Relaxed structures: SbNbAs2F2

In SbNbAs2F2, every Nb atom was replaced by V or Ta. Each began in the structure of SbNbAs2F2, and the atoms and the lattice relaxed within its symmetry.

SbVAs2F2 (P-6m2), held on the lattice of SbNbAs2F2, relaxed in PBE+D3(BJ) (GPAW):
{"group": "P-6m2", "cell": {"a": 3.07, "c": 12.936}, "sites": [["As", "2h", "1/3", "2/3", 0.3518], ["F", "2g", 0, 0, 0.1288], ["Sb", "1c", "1/3", "2/3", 0], ["V", "1b", 0, 0, 0.5]]}
